Crystal record: MnCo4Cd2In (Pmmm)

This crystal was derived from MnCo4Al3 (Pmmm) by replacing 33.3% of the Al by In in an ordered pattern, then replacing Al by Cd.

Structure relaxed by PBEsol in our DFT code. Relaxed separately: the machine-learned potential SevenNet-l3i5 and r2SCAN (our DFT code).

Computing times, on virtual CPUs of a shared AMD EPYC server
Method | k-points | One run
PBEsol (our DFT code) | 13×9×5 | 2.1 min on 1 CPU
r2SCAN (our DFT code) | 13×9×5 | 59 s on 2 CPUs
SevenNet-l3i5 | n/a | under 1 s on 1 CPU
PBEsol+DMFT (w2dynamics) | 12×8×4 | not given
One run is the wall time to compute the 8-atom cell from scratch, at fixed geometry with those k-points, plus any analysis of its bands, orbitals and charges, which differs between methods. DMFT's k-points and times are for primitive cells, which can have fewer atoms, and one run covers its bands and all the iterations of its loop.

The formation energy's elemental references include antiferromagnetic fcc Mn. Bulk MnCo4Cd2In was computed with parallel spins. At its relaxed geometry under PBEsol, one antiparallel start ends within 15 meV per magnetic atom, so the true order is left open.

data_MnCo4Cd2In
_symmetry_space_group_name_H-M 'Pmmm'
_symmetry_Int_Tables_number 47
_cell_length_a 2.987
_cell_length_b 4.254
_cell_length_c 8.57
_cell_angle_alpha 90
_cell_angle_beta 90
_cell_angle_gamma 90
loop_
_atom_site_label
_atom_site_fract_x
_atom_site_fract_y
_atom_site_fract_z
In1 0 0 0.5
Cd1 0 0.5 0.2451
Mn1 0 0 0
Co1 0.5 0.5 0
Co2 0.5 0.5 0.5
Co3 0.5 0 0.2232

Method | Formation energy (eV/atom) | Spin moment per atom (μB) | Volume per atom (Å³) | Bulk modulus (GPa)
PBEsol | 0.275 | 0.76 | 13.62 | 142
SevenNet-l3i5 | 0.263 | n/a | 14.68 | 120
r2SCAN | n/a | 1.23 | n/a | n/a

It has no band gap in PBEsol, and the states at the Fermi level are mainly Co d. In Quantum ESPRESSO, PBEsol gives a spin moment per atom of 0.88 μB. Local-orbital LDA in the program CP2K has no result, as it didn't converge within the allowed steps. Dynamical mean-field theory (PBEsol+DMFT in w2dynamics; U = 7.3 eV and J = 0.88 eV on Co d; U = 6 eV and J = 0.76 eV on Mn d) describes the paramagnet at 600 K. Such results depend on U and J. The paramagnet is a metal whose carriers scatter off the localised d electrons of Mn, so no mass enhancement is given. It has unscreened d moments of up to 3.4 μB.

At 0 K, PBEsol finds no imaginary vibration at the zone centre, though r2SCAN finds it unstable, with imaginary vibration at the zone centre (down to 193i cm⁻¹). In PBEsol it is unstable against its elements.